Relaxed structures: Ba2SbTaO6

In Ba2SbTaO6, every Sb atom was replaced by Sc or Ru. Each began in the structure of Ba2SbTaO6, and the atoms and the lattice relaxed within its symmetry.

Ba2ScTaO6 (Fm-3m), relaxed in LDA (VASP):
{"group": "Fm-3m", "cell": {"a": 8.134}, "sites": [["Ba", "8c", 0.25, 0.25, 0.25], ["O", "24e", 0, 0, 0.2561], ["Sc", "4a", 0, 0, 0], ["Ta", "4b", 0, 0, 0.5]]}

Ba2RuTaO6 (Fm-3m), spin-polarized, relaxed in LDA (VASP):
{"group": "Fm-3m", "cell": {"a": 7.986}, "sites": [["Ba", "8c", 0.25, 0.25, 0.25], ["O", "24e", 0, 0, 0.2519], ["Ru", "4a", 0, 0, 0], ["Ta", "4b", 0, 0, 0.5]]}
